Relaxed structures: V2MoMn

In V2MoMn, one Mn atom in 8 was replaced by Fe or Zn. All runs used one cell of 32 atoms, in which the atoms and the lattice relaxed.

V2MoMn (Fm-3m), relaxed in r2SCAN:
{"group": "Fm-3m", "cell": {"a": 5.92}, "sites": [["Mn", "4b", 0, 0, 0.5], ["Mo", "4a", 0, 0, 0], ["V", "8c", 0.25, 0.25, 0.25]]}

V2MoMn (Fm-3m), relaxed in HSE06:
{"group": "Fm-3m", "cell": {"a": 5.891}, "sites": [["Mn", "4b", 0, 0, 0.5], ["Mo", "4a", 0, 0, 0], ["V", "8c", 0.25, 0.25, 0.25]]}

V2MoMn (Fm-3m), relaxed in HISS:
{"group": "Fm-3m", "cell": {"a": 5.882}, "sites": [["Mn", "4b", 0, 0, 0.5], ["Mo", "4a", 0, 0, 0], ["V", "8c", 0.25, 0.25, 0.25]]}

Fe substituting for Mn in V2MoMn (Fm-3m), 1 in 8, relaxed in r2SCAN:
{"group": "Fm-3m", "cell": {"a": 11.835}, "sites": [["Fe", "4b", 0, 0, 0.5], ["Mn", "4a", 0, 0, 0], ["Mn", "24d", 0, 0.25, 0.25], ["Mo", "8c", 0.25, 0.25, 0.25], ["Mo", "24e", 0, 0, 0.2505], ["V", "32f", 0.125, 0.125, 0.125], ["V", "32f", 0.1252, 0.1252, 0.3748]]}

Fe substituting for Mn in V2MoMn (Fm-3m), 1 in 8, relaxed in PBEsol:
{"group": "Fm-3m", "cell": {"a": 11.762}, "sites": [["Fe", "4b", 0, 0, 0.5], ["Mn", "4a", 0, 0, 0], ["Mn", "24d", 0, 0.25, 0.25], ["Mo", "8c", 0.25, 0.25, 0.25], ["Mo", "24e", 0, 0, 0.2504], ["V", "32f", 0.125, 0.125, 0.125], ["V", "32f", 0.1252, 0.1252, 0.3748]]}

Fe substituting for Mn in V2MoMn (Fm-3m), 1 in 8, relaxed in HSE06:
{"group": "Fm-3m", "cell": {"a": 11.779}, "sites": [["Fe", "4b", 0, 0, 0.5], ["Mn", "4a", 0, 0, 0], ["Mn", "24d", 0, 0.25, 0.25], ["Mo", "8c", 0.25, 0.25, 0.25], ["Mo", "24e", 0, 0, 0.2507], ["V", "32f", 0.1251, 0.1251, 0.1251], ["V", "32f", 0.1252, 0.1252, 0.3748]]}

Fe substituting for Mn in V2MoMn (Fm-3m), 1 in 8, relaxed in HISS:
{"group": "Fm-3m", "cell": {"a": 11.763}, "sites": [["Fe", "4b", 0, 0, 0.5], ["Mn", "4a", 0, 0, 0], ["Mn", "24d", 0, 0.25, 0.25], ["Mo", "8c", 0.25, 0.25, 0.25], ["Mo", "24e", 0, 0, 0.251], ["V", "32f", 0.1251, 0.1251, 0.1251], ["V", "32f", 0.1252, 0.1252, 0.3748]]}

Zn substituting for Mn in V2MoMn (Fm-3m), 1 in 8, relaxed in r2SCAN:
{"group": "Fm-3m", "cell": {"a": 11.873}, "sites": [["Mn", "4a", 0, 0, 0], ["Mn", "24d", 0, 0.25, 0.25], ["Mo", "8c", 0.25, 0.25, 0.25], ["Mo", "24e", 0, 0, 0.2522], ["V", "32f", 0.1246, 0.1246, 0.1246], ["V", "32f", 0.1285, 0.1285, 0.3715], ["Zn", "4b", 0, 0, 0.5]]}

Zn substituting for Mn in V2MoMn (Fm-3m), 1 in 8, relaxed in PBEsol:
{"group": "Fm-3m", "cell": {"a": 11.797}, "sites": [["Mn", "4a", 0, 0, 0], ["Mn", "24d", 0, 0.25, 0.25], ["Mo", "8c", 0.25, 0.25, 0.25], ["Mo", "24e", 0, 0, 0.252], ["V", "32f", 0.1246, 0.1246, 0.1246], ["V", "32f", 0.1283, 0.1283, 0.3717], ["Zn", "4b", 0, 0, 0.5]]}

Zn substituting for Mn in V2MoMn (Fm-3m), 1 in 8, relaxed in HSE06:
{"group": "Fm-3m", "cell": {"a": 11.825}, "sites": [["Mn", "4a", 0, 0, 0], ["Mn", "24d", 0, 0.25, 0.25], ["Mo", "8c", 0.25, 0.25, 0.25], ["Mo", "24e", 0, 0, 0.2525], ["V", "32f", 0.1243, 0.1243, 0.1243], ["V", "32f", 0.1294, 0.1294, 0.3706], ["Zn", "4b", 0, 0, 0.5]]}

Zn substituting for Mn in V2MoMn (Fm-3m), 1 in 8, relaxed in HISS:
{"group": "Fm-3m", "cell": {"a": 11.807}, "sites": [["Mn", "4a", 0, 0, 0], ["Mn", "24d", 0, 0.25, 0.25], ["Mo", "8c", 0.25, 0.25, 0.25], ["Mo", "24e", 0, 0, 0.2527], ["V", "32f", 0.1241, 0.1241, 0.1241], ["V", "32f", 0.1297, 0.1297, 0.3703], ["Zn", "4b", 0, 0, 0.5]]}
